Relaxed structures: MgGeN2

In MgGeN2, one Mg atom in 8 was replaced by Au or Bi. All runs used one cell of 32 atoms, in which the atoms and the lattice relaxed.

MgGeN2 (Pna21), relaxed in r2SCAN+rVV10:
{"group": "Pna2_1", "cell": {"a": 5.486, "b": 6.597, "c": 5.16}, "sites": [["Ge", "4a", 0.0737, 0.8741, 0.0078], ["Mg", "4a", 0.0846, 0.3767, 0], ["N", "4a", 0.06, 0.8933, 0.3677], ["N", "4a", 0.1002, 0.3562, 0.4058]]}

Au substituting for Mg in MgGeN2 (Pna21), 1 in 8, spin-polarized, relaxed in HSE06:
32
Lattice="-5.4716 -0.0081 -5.149 5.5156 0.0059 -5.1952 0.0136 -6.6828 -5.1735" pbc="T T T"
N 0.578 -5.709 -13.328
Ge -0.371 -4.151 -12.874
N -2.878 -5.971 -11.07
N 2.452 -5.991 -11.059
N -0.274 -4.063 -11.021
Mg 0.488 -5.863 -10.361
Mg 3.263 -4.187 -10.356
Mg -2.256 -4.18 -10.335
Ge 0.477 -2.548 -10.296
N 0.367 -2.629 -8.446
N -2.392 -0.717 -8.449
N 3.324 -4.282 -8.262
N 0.598 -5.698 -8.246
N -2.158 -4.314 -8.226
Mg 2.324 -2.5 -7.768
Ge -3.1 -5.848 -7.719
Ge 2.403 -5.831 -7.735
Ge -0.356 -4.172 -7.735
Mg -3.164 -2.523 -7.733
Mg -0.439 -0.833 -7.745
N -0.327 -3.93 -5.881
N 2.216 -2.379 -5.661
N 4.919 -1.104 -5.699
N -3.263 -2.382 -5.634
N -0.513 -0.965 -5.631
Au 0.208 -5.884 -5.199
Ge 0.444 -2.462 -5.114
Ge 3.148 -0.855 -5.144
Ge -2.319 -0.838 -5.131
N 0.349 -2.633 -3.261
N -2.401 -0.703 -3.269
Mg -0.43 -0.814 -2.598

Au substituting for Mg in MgGeN2 (Pna21), 1 in 8, spin-polarized, relaxed in PBEsol:
32
Lattice="-5.4661 -0.0093 -5.1677 5.5131 0.0103 -5.2173 0.0118 -6.705 -5.1918" pbc="T T T"
N 0.576 -5.73 -13.353
Ge -0.364 -4.164 -12.921
N -2.917 -5.99 -11.106
N 2.462 -6.003 -11.095
N -0.289 -4.074 -11.056
Mg 0.485 -5.881 -10.423
Mg -2.271 -4.193 -10.367
Mg 3.273 -4.204 -10.39
Ge 0.481 -2.562 -10.33
N 0.373 -2.629 -8.473
N -2.388 -0.724 -8.472
N 0.597 -5.716 -8.312
N -2.158 -4.321 -8.257
N 3.318 -4.29 -8.293
Ge 2.396 -5.848 -7.771
Ge -0.348 -4.187 -7.771
Mg -3.157 -2.533 -7.757
Mg 2.332 -2.503 -7.792
Mg -0.427 -0.829 -7.782
Ge -3.1 -5.865 -7.744
N -0.304 -3.954 -5.905
N -3.251 -2.405 -5.655
N 2.222 -2.382 -5.685
N 4.931 -1.104 -5.727
N -0.52 -0.964 -5.665
Au 0.184 -5.906 -5.243
Ge 3.156 -0.853 -5.158
Ge 0.444 -2.463 -5.131
Ge -2.328 -0.843 -5.146
N 0.346 -2.634 -3.27
N -2.397 -0.708 -3.276
Mg -0.42 -0.803 -2.602

Au substituting for Mg in MgGeN2 (Pna21), 1 in 8, spin-polarized, relaxed in r2SCAN:
32
Lattice="-5.4777 -0.0107 -5.1592 5.5205 0.0088 -5.2042 0.0097 -6.6941 -5.1829" pbc="T T T"
N 0.575 -5.719 -13.334
Ge -0.374 -4.156 -12.895
N -2.881 -5.979 -11.091
N 2.451 -5.999 -11.075
N -0.28 -4.071 -11.037
Mg 0.484 -5.873 -10.386
Mg -2.264 -4.187 -10.353
Mg 3.267 -4.196 -10.373
Ge 0.477 -2.555 -10.314
N 0.367 -2.628 -8.461
N -2.396 -0.723 -8.462
N 0.596 -5.707 -8.27
N 3.324 -4.284 -8.279
N -2.163 -4.318 -8.243
Ge -0.356 -4.177 -7.752
Mg 2.326 -2.502 -7.782
Mg -0.44 -0.832 -7.76
Ge -3.104 -5.858 -7.732
Ge 2.403 -5.839 -7.748
Mg -3.17 -2.529 -7.747
N -0.33 -3.932 -5.895
N 2.217 -2.385 -5.674
N 4.918 -1.115 -5.72
N -3.265 -2.391 -5.647
N -0.514 -0.964 -5.644
Au 0.182 -5.901 -5.214
Ge 3.149 -0.858 -5.151
Ge 0.443 -2.464 -5.122
Ge -2.325 -0.839 -5.14
N 0.349 -2.635 -3.265
N -2.403 -0.707 -3.273
Mg -0.428 -0.811 -2.605

Au substituting for Mg in MgGeN2 (Pna21), 1 in 8, spin-polarized, relaxed in r2SCAN+rVV10:
32
Lattice="-5.4638 -0.0112 -5.1469 5.5065 0.0091 -5.1919 0.0092 -6.6848 -5.1707" pbc="T T T"
N 0.571 -5.712 -13.306
Ge -0.375 -4.15 -12.864
N -2.878 -5.969 -11.062
N 2.443 -5.989 -11.047
N -0.281 -4.068 -11.009
Mg 0.481 -5.866 -10.361
Mg -2.261 -4.18 -10.328
Mg 3.257 -4.19 -10.35
Ge 0.477 -2.553 -10.29
N 0.367 -2.623 -8.439
N -2.389 -0.723 -8.44
N 0.592 -5.7 -8.252
N 3.313 -4.277 -8.26
N -2.16 -4.311 -8.225
Mg 2.321 -2.498 -7.764
Ge -3.098 -5.85 -7.714
Ge 2.396 -5.831 -7.73
Ge -0.356 -4.171 -7.733
Mg -3.16 -2.526 -7.729
Mg -0.437 -0.831 -7.742
N -0.33 -3.927 -5.88
N 2.214 -2.382 -5.661
N 4.908 -1.114 -5.709
N -3.254 -2.39 -5.635
N -0.512 -0.961 -5.632
Au 0.186 -5.893 -5.203
Ge 0.443 -2.46 -5.11
Ge 3.142 -0.856 -5.139
Ge -2.319 -0.839 -5.128
N 0.348 -2.63 -3.256
N -2.397 -0.707 -3.263
Mg -0.426 -0.81 -2.599

Bi substituting for Mg in MgGeN2 (Pna21), 1 in 8, spin-polarized, relaxed in HSE06:
32
Lattice="-5.5322 -0.0137 -5.2479 5.5347 0.0085 -5.2504 -0.0121 -6.7054 -5.2525" pbc="T T T"
N 0.532 -5.767 -13.298
Ge -0.441 -4.181 -12.996
N -2.739 -5.978 -11.355
N 2.472 -6.01 -11.179
N -0.305 -4.065 -11.149
Mg 0.471 -5.877 -10.539
Mg -2.278 -4.183 -10.503
Mg 3.221 -4.155 -10.493
Ge 0.416 -2.525 -10.478
N 0.315 -2.597 -8.617
N -2.431 -0.747 -8.618
N 0.577 -5.713 -8.353
N -2.224 -4.345 -8.383
N 3.325 -4.271 -8.38
Ge 2.414 -5.848 -7.891
Ge -0.408 -4.16 -7.915
Mg -3.236 -2.546 -7.871
Mg 2.279 -2.498 -7.877
Ge -3.147 -5.872 -7.781
Mg -0.528 -0.867 -7.715
N -0.434 -3.862 -6.086
N 4.849 -1.185 -5.926
N -3.33 -2.351 -5.753
N 2.175 -2.405 -5.751
N -0.527 -0.973 -5.611
Ge 0.411 -2.5 -5.193
Ge 3.14 -0.892 -5.228
Ge -2.353 -0.828 -5.211
Bi 0.222 -5.905 -5.117
N 0.347 -2.714 -3.334
N -2.472 -0.694 -3.344
Mg -0.467 -0.856 -2.749

Bi substituting for Mg in MgGeN2 (Pna21), 1 in 8, spin-polarized, relaxed in PBEsol:
32
Lattice="-5.5383 -0.0158 -5.261 5.5401 0.0118 -5.2626 -0.0158 -6.7289 -5.2643" pbc="T T T"
N 0.524 -5.791 -13.326
Ge -0.446 -4.193 -13.03
N -2.761 -5.989 -11.374
N 2.47 -6.023 -11.199
N -0.31 -4.083 -11.173
Mg 0.464 -5.898 -10.565
Mg -2.287 -4.189 -10.524
Mg 3.223 -4.171 -10.516
Ge 0.416 -2.533 -10.503
N 0.314 -2.601 -8.633
N -2.434 -0.753 -8.631
N 0.571 -5.738 -8.384
N -2.233 -4.356 -8.406
N 3.319 -4.278 -8.403
Ge 2.412 -5.865 -7.913
Ge -0.409 -4.176 -7.935
Mg -3.239 -2.557 -7.888
Mg 2.282 -2.504 -7.891
Ge -3.15 -5.893 -7.799
Mg -0.526 -0.87 -7.736
N -0.434 -3.882 -6.097
N 4.853 -1.19 -5.953
N -3.328 -2.369 -5.772
N 2.181 -2.411 -5.768
N -0.532 -0.97 -5.63
Ge 0.409 -2.507 -5.205
Ge 3.144 -0.888 -5.238
Ge -2.366 -0.833 -5.221
Bi 0.238 -5.937 -5.133
N 0.346 -2.717 -3.337
N -2.473 -0.703 -3.346
Mg -0.464 -0.856 -2.76

Bi substituting for Mg in MgGeN2 (Pna21), 1 in 8, spin-polarized, relaxed in r2SCAN:
32
Lattice="-5.5385 -0.0142 -5.2574 5.5417 0.0086 -5.2606 -0.0122 -6.7143 -5.2625" pbc="T T T"
N 0.53 -5.779 -13.306
Ge -0.442 -4.183 -13.017
N -2.732 -5.986 -11.38
N 2.476 -6.017 -11.197
N -0.308 -4.069 -11.166
Mg 0.472 -5.884 -10.565
Mg -2.283 -4.189 -10.522
Mg 3.226 -4.163 -10.511
Ge 0.417 -2.527 -10.497
N 0.315 -2.595 -8.631
N -2.434 -0.753 -8.632
N 0.577 -5.722 -8.379
N -2.229 -4.349 -8.403
N 3.327 -4.273 -8.397
Ge 2.418 -5.856 -7.907
Ge -0.408 -4.165 -7.933
Mg -3.24 -2.551 -7.885
Mg 2.281 -2.502 -7.892
Ge -3.149 -5.881 -7.794
Mg -0.53 -0.868 -7.727
N -0.439 -3.864 -6.1
N 4.855 -1.187 -5.947
N -3.332 -2.359 -5.767
N 2.18 -2.411 -5.766
N -0.525 -0.974 -5.621
Ge 0.413 -2.504 -5.203
Ge 3.144 -0.894 -5.238
Ge -2.356 -0.831 -5.22
Bi 0.224 -5.91 -5.12
N 0.349 -2.716 -3.339
N -2.475 -0.698 -3.349
Mg -0.467 -0.855 -2.76

Bi substituting for Mg in MgGeN2 (Pna21), 1 in 8, spin-polarized, relaxed in r2SCAN+rVV10:
32
Lattice="-5.5254 -0.0149 -5.2466 5.528 0.0087 -5.2491 -0.013 -6.7035 -5.2518" pbc="T T T"
N 0.524 -5.772 -13.272
Ge -0.444 -4.177 -12.988
N -2.727 -5.976 -11.357
N 2.47 -6.005 -11.171
N -0.31 -4.063 -11.139
Mg 0.469 -5.875 -10.545
Mg -2.282 -4.182 -10.499
Mg 3.215 -4.156 -10.49
Ge 0.416 -2.522 -10.475
N 0.314 -2.589 -8.612
N -2.427 -0.754 -8.614
N 0.573 -5.714 -8.364
N -2.227 -4.341 -8.387
N 3.316 -4.264 -8.382
Ge 2.41 -5.846 -7.894
Ge -0.408 -4.159 -7.918
Mg -3.231 -2.548 -7.868
Mg 2.276 -2.498 -7.875
Ge -3.143 -5.871 -7.776
Mg -0.529 -0.868 -7.709
N -0.439 -3.861 -6.088
N 4.845 -1.183 -5.94
N -3.322 -2.356 -5.757
N 2.177 -2.409 -5.756
N -0.522 -0.972 -5.607
Ge 0.413 -2.502 -5.191
Ge 3.138 -0.893 -5.227
Ge -2.351 -0.83 -5.209
Bi 0.225 -5.902 -5.108
N 0.349 -2.713 -3.33
N -2.47 -0.698 -3.34
Mg -0.463 -0.854 -2.759
